Relaxed structures: YCuPb

The outermost plane of Cu on both faces of a (10-10) film of YCuPb was replaced by Ni, Ag or Au. The film has 12 atoms in its cell. They relaxed, at the in-plane lattice that an earlier step gave it.

A (10-10) film of YCuPb, about 8 Å thick, relaxed in PBEsol:
12
Lattice="4.5473 0 0 0 7.2732 0 0 0 19.5641" pbc="T T F"
Pb 0 5.338 6.309
Cu 0 2.631 6.599
Y 2.274 7.18 7.71
Y 2.274 3.68 7.877
Pb 0 1.598 9.063
Cu 0 5.856 9.063
Cu 2.274 2.22 10.501
Pb 2.274 5.235 10.501
Y 0 0.043 11.687
Y 0 3.544 11.854
Cu 2.274 6.268 12.965
Pb 2.274 1.701 13.255

A (10-10) film of YCuPb, about 8 Å thick, relaxed in r2SCAN:
12
Lattice="4.5473 0 0 0 7.2732 0 0 0 19.5641" pbc="T T F"
Pb 0 5.325 6.251
Cu 0 2.611 6.562
Y 2.274 7.187 7.638
Y 2.274 3.688 7.864
Cu 0 5.876 9.034
Pb 0 1.595 9.054
Cu 2.274 2.24 10.53
Pb 2.274 5.232 10.51
Y 0 0.052 11.7
Y 0 3.551 11.926
Cu 2.274 6.248 13.002
Pb 2.274 1.689 13.313

A (10-10) film of YCuPb, about 8 Å thick, with Ni for the outermost Cu, relaxed in PBEsol:
12
Lattice="4.5473 0 0 0 7.2732 0 0 0 19.9461" pbc="T T F"
Pb 0 5.315 6.499
Ni 0 2.747 6.962
Y 2.274 7.195 7.909
Y 2.274 3.639 8.056
Cu 0 5.807 9.247
Pb 0 1.582 9.273
Cu 2.274 2.17 10.699
Pb 2.274 5.218 10.673
Y 0 0.002 11.89
Y 0 3.558 12.037
Ni 2.274 6.383 12.984
Pb 2.274 1.678 13.447

A (10-10) film of YCuPb, about 8 Å thick, with Ni for the outermost Cu, relaxed in r2SCAN:
12
Lattice="4.5473 0 0 0 7.2732 0 0 0 19.9461" pbc="T T F"
Pb 0 5.304 6.437
Ni 0 2.729 6.934
Y 2.274 7.201 7.84
Y 2.274 3.649 8.041
Cu 0 5.824 9.219
Pb 0 1.577 9.266
Cu 2.274 2.188 10.727
Pb 2.274 5.214 10.68
Y 0 0.012 11.905
Y 0 3.564 12.106
Ni 2.274 6.365 13.012
Pb 2.274 1.668 13.509

A (10-10) film of YCuPb, about 8 Å thick, with Ag for the outermost Cu, relaxed in PBEsol:
12
Lattice="4.5473 0 0 0 7.2732 0 0 0 19.9461" pbc="T T F"
Ag 0 2.366 6.518
Pb 0 5.417 6.499
Y 2.274 7.247 7.874
Y 2.274 3.699 7.993
Pb 0 1.634 9.319
Cu 0 5.921 9.257
Pb 2.274 5.271 10.628
Cu 2.274 2.285 10.689
Y 0 0.063 11.953
Y 0 3.61 12.072
Pb 2.274 1.78 13.447
Ag 2.274 6.003 13.428

A (10-10) film of YCuPb, about 8 Å thick, with Ag for the outermost Cu, relaxed in r2SCAN:
12
Lattice="4.5473 0 0 0 7.2732 0 0 0 19.9461" pbc="T T F"
Ag 0 2.339 6.439
Pb 0 5.423 6.448
Y 2.274 7.248 7.821
Y 2.274 3.709 7.971
Cu 0 5.929 9.233
Pb 0 1.636 9.309
Pb 2.274 5.273 10.637
Cu 2.274 2.292 10.713
Y 0 0.073 11.975
Y 0 3.611 12.125
Pb 2.274 1.787 13.498
Ag 2.274 5.975 13.507

A (10-10) film of YCuPb, about 8 Å thick, with Au for the outermost Cu, relaxed in PBEsol:
12
Lattice="4.5473 0 0 0 7.2732 0 0 0 19.9461" pbc="T T F"
Pb 0 5.459 6.504
Au 0 2.241 6.66
Y 2.274 0.054 7.786
Y 2.274 3.654 7.859
Cu 0 5.999 9.259
Pb 0 1.604 9.458
Pb 2.274 5.241 10.488
Cu 2.274 2.362 10.688
Y 0 0.017 12.087
Y 0 3.69 12.16
Au 2.274 5.877 13.286
Pb 2.274 1.822 13.442

A (10-10) film of YCuPb, about 8 Å thick, with Au for the outermost Cu, relaxed in r2SCAN:
12
Lattice="4.5473 0 0 0 7.2732 0 0 0 19.9461" pbc="T T F"
Pb 0 5.482 6.468
Au 0 2.184 6.6
Y 2.274 0.059 7.74
Y 2.274 3.668 7.818
Cu 0 6.012 9.251
Pb 0 1.606 9.458
Pb 2.274 5.242 10.488
Cu 2.274 2.375 10.695
Y 0 0.031 12.129
Y 0 3.695 12.206
Au 2.274 5.821 13.346
Pb 2.274 1.846 13.478
